CaZnAsBr (R3m)

CaZnAsBr was modelled from CdZnAsBr (R3m; itself made from ZnSe by substitution) by replacing Cd by Ca.

How was it computed?
We optimised the atoms and lattice with plane-wave PBEsol in VASP, keeping the symmetry. For comparison we relaxed it with the machine-learned potential MACE-MPA-0.

Computing times, on virtual CPUs of a shared server
Method | k-points | One run
PBEsol (VASP) | 11×11×11 | 3.6 min on 1 CPU
MACE-MPA-0 | n/a | under 1 s on 1 CPU
One run is the wall time to compute the 4-atom cell from scratch, at fixed geometry with those k-points, plus any analysis of its bands, orbitals and charges, which differs between methods.

A machine-learned potential finds that this structure, once disturbed, distorts and gains at least 403 meV per atom. The formation energy's elemental references include the Br2 molecule.

Where are the atoms?
The crystal is trigonal, R3m (No. 160, hexagonal axes), with a = 4.766 Å, c = 20.189 Å. Its sites are Zn 3a (0, 0, 0.9863); As 3a (0, 0, 0.8736); Br 3a (0, 0, 0.3730); Ca 3a (0, 0, 0.5171). Ca has 3 As at 2.79 and 1 Br at 2.91 Å.

What does the calculation predict?
Property | Method and value
Formation energy (eV/atom) | PBEsol gives −0.588, MACE-MPA-0 gives −0.647
Volume per atom (Å³) | PBEsol gives 33.09, MACE-MPA-0 gives 34.42

It has no band gap in PBEsol.

What is known of its stability?
At 0 K, MACE-MPA-0 finds it unstable, with imaginary vibration at the zone centre (down to 94i cm⁻¹).